Relaxed structures: Rb2KTcO4

In Rb2KTcO4, every K atom was replaced by Li, Na or Cs. Each began in the structure of Rb2KTcO4, and the atoms and the lattice relaxed within its symmetry.

Rb2KTcO4 (I-4), relaxed in r2SCAN+D3(BJ) (our DFT code):
{"group": "I-4", "cell": {"a": 6.382, "c": 7.711}, "sites": [["K", "2b", 0, 0, 0.5], ["O", "8g", 0.1794, 0.7003, 0.3244], ["Rb", "2a", 0, 0, 0], ["Rb", "2d", 0, 0.5, 0.75], ["Tc", "2c", 0, 0.5, 0.25]]}

Rb2KTcO4 (I-4), relaxed in r2SCAN-L (VASP):
{"group": "I-4", "cell": {"a": 6.386, "c": 7.804}, "sites": [["K", "2b", 0, 0, 0.5], ["O", "8g", 0.1809, 0.7018, 0.3211], ["Rb", "2a", 0, 0, 0], ["Rb", "2d", 0, 0.5, 0.75], ["Tc", "2c", 0, 0.5, 0.25]]}

Rb2KTcO4 (I-4), relaxed in revPBE0 (VASP):
{"group": "I-4", "cell": {"a": 6.428, "c": 8.373}, "sites": [["K", "2b", 0, 0, 0.5], ["O", "8g", 0.1745, 0.696, 0.3255], ["Rb", "2a", 0, 0, 0], ["Rb", "2d", 0, 0.5, 0.75], ["Tc", "2c", 0, 0.5, 0.25]]}

Rb2KTcO4 (I-4), relaxed in HSE06 (VASP):
{"group": "I-4", "cell": {"a": 6.378, "c": 8.137}, "sites": [["K", "2b", 0, 0, 0.5], ["O", "8g", 0.1762, 0.6975, 0.3252], ["Rb", "2a", 0, 0, 0], ["Rb", "2d", 0, 0.5, 0.75], ["Tc", "2c", 0, 0.5, 0.25]]}

Rb2LiTcO4 (I-4), relaxed in PBEsol (our DFT code):
{"group": "I-4", "cell": {"a": 6.025, "c": 7.258}, "sites": [["Li", "2b", 0, 0, 0.5], ["O", "8g", 0.1163, 0.7537, 0.3421], ["Rb", "2a", 0, 0, 0], ["Rb", "2d", 0, 0.5, 0.75], ["Tc", "2c", 0, 0.5, 0.25]]}

Rb2LiTcO4 (I-4), relaxed in r2SCAN+D3(BJ) (our DFT code):
{"group": "I-4", "cell": {"a": 6.029, "c": 7.191}, "sites": [["Li", "2b", 0, 0, 0.5], ["O", "8g", 0.1161, 0.7526, 0.3456], ["Rb", "2a", 0, 0, 0], ["Rb", "2d", 0, 0.5, 0.75], ["Tc", "2c", 0, 0.5, 0.25]]}

Rb2LiTcO4 (I-4), relaxed in r2SCAN-L (VASP):
{"group": "I-4", "cell": {"a": 6.041, "c": 7.267}, "sites": [["Li", "2b", 0, 0, 0.5], ["O", "8g", 0.1141, 0.7553, 0.343], ["Rb", "2a", 0, 0, 0], ["Rb", "2d", 0, 0.5, 0.75], ["Tc", "2c", 0, 0.5, 0.25]]}

Rb2LiTcO4 (I-4), relaxed in revPBE0 (VASP):
{"group": "I-4", "cell": {"a": 6.114, "c": 7.501}, "sites": [["Li", "2b", 0, 0, 0.5], ["O", "8g", 0.1084, 0.7493, 0.3432], ["Rb", "2a", 0, 0, 0], ["Rb", "2d", 0, 0.5, 0.75], ["Tc", "2c", 0, 0.5, 0.25]]}

Rb2LiTcO4 (I-4), relaxed in HSE06 (VASP):
{"group": "I-4", "cell": {"a": 6.057, "c": 7.367}, "sites": [["Li", "2b", 0, 0, 0.5], ["O", "8g", 0.1111, 0.7504, 0.344], ["Rb", "2a", 0, 0, 0], ["Rb", "2d", 0, 0.5, 0.75], ["Tc", "2c", 0, 0.5, 0.25]]}

Rb2NaTcO4 (I-4), relaxed in PBEsol (our DFT code):
{"group": "I-4", "cell": {"a": 6.197, "c": 7.554}, "sites": [["Na", "2b", 0, 0, 0.5], ["O", "8g", 0.1505, 0.7287, 0.3326], ["Rb", "2a", 0, 0, 0], ["Rb", "2d", 0, 0.5, 0.75], ["Tc", "2c", 0, 0.5, 0.25]]}

Rb2NaTcO4 (I-4), relaxed in r2SCAN+D3(BJ) (our DFT code):
{"group": "I-4", "cell": {"a": 6.221, "c": 7.396}, "sites": [["Na", "2b", 0, 0, 0.5], ["O", "8g", 0.1488, 0.7279, 0.3367], ["Rb", "2a", 0, 0, 0], ["Rb", "2d", 0, 0.5, 0.75], ["Tc", "2c", 0, 0.5, 0.25]]}

Rb2NaTcO4 (I-4), relaxed in r2SCAN-L (VASP):
{"group": "I-4", "cell": {"a": 6.231, "c": 7.46}, "sites": [["Na", "2b", 0, 0, 0.5], ["O", "8g", 0.1483, 0.7303, 0.3339], ["Rb", "2a", 0, 0, 0], ["Rb", "2d", 0, 0.5, 0.75], ["Tc", "2c", 0, 0.5, 0.25]]}

Rb2NaTcO4 (I-4), relaxed in revPBE0 (VASP):
{"group": "I-4", "cell": {"a": 6.291, "c": 7.853}, "sites": [["Na", "2b", 0, 0, 0.5], ["O", "8g", 0.1428, 0.7244, 0.3352], ["Rb", "2a", 0, 0, 0], ["Rb", "2d", 0, 0.5, 0.75], ["Tc", "2c", 0, 0.5, 0.25]]}

Rb2NaTcO4 (I-4), relaxed in HSE06 (VASP):
{"group": "I-4", "cell": {"a": 6.237, "c": 7.67}, "sites": [["Na", "2b", 0, 0, 0.5], ["O", "8g", 0.1449, 0.7256, 0.3357], ["Rb", "2a", 0, 0, 0], ["Rb", "2d", 0, 0.5, 0.75], ["Tc", "2c", 0, 0.5, 0.25]]}

Rb2CsTcO4 (I-4), unstable to distortion according to a learned potential, relaxed in r2SCAN (our DFT code):
{"group": "I-4", "cell": {"a": 6.469, "c": 8.56}, "sites": [["Cs", "2b", 0, 0, 0.5], ["O", "8g", 0.178, 0.3011, 0.186], ["Rb", "2a", 0, 0, 0], ["Rb", "2d", 0, 0.5, 0.75], ["Tc", "2c", 0, 0.5, 0.25]]}

Rb2CsTcO4 (I-4), unstable to distortion according to a learned potential, relaxed in PBEsol (our DFT code):
{"group": "I-4", "cell": {"a": 6.39, "c": 8.611}, "sites": [["Cs", "2b", 0, 0, 0.5], ["O", "8g", 0.1803, 0.2997, 0.1861], ["Rb", "2a", 0, 0, 0], ["Rb", "2d", 0, 0.5, 0.75], ["Tc", "2c", 0, 0.5, 0.25]]}

Rb2CsTcO4 (I-4), unstable to distortion according to a learned potential, relaxed in r2SCAN+D3(BJ) (our DFT code):
{"group": "I-4", "cell": {"a": 6.471, "c": 8.353}, "sites": [["Cs", "2b", 0, 0, 0.5], ["O", "8g", 0.1787, 0.3011, 0.1861], ["Rb", "2a", 0, 0, 0], ["Rb", "2d", 0, 0.5, 0.75], ["Tc", "2c", 0, 0.5, 0.25]]}

Rb2CsTcO4 (I-4), unstable to distortion according to a learned potential, relaxed in revPBE0 (VASP):
{"group": "I-4", "cell": {"a": 6.466, "c": 9.216}, "sites": [["Cs", "2b", 0, 0, 0.5], ["O", "8g", 0.1738, 0.3045, 0.1826], ["Rb", "2a", 0, 0, 0], ["Rb", "2d", 0, 0.5, 0.75], ["Tc", "2c", 0, 0.5, 0.25]]}
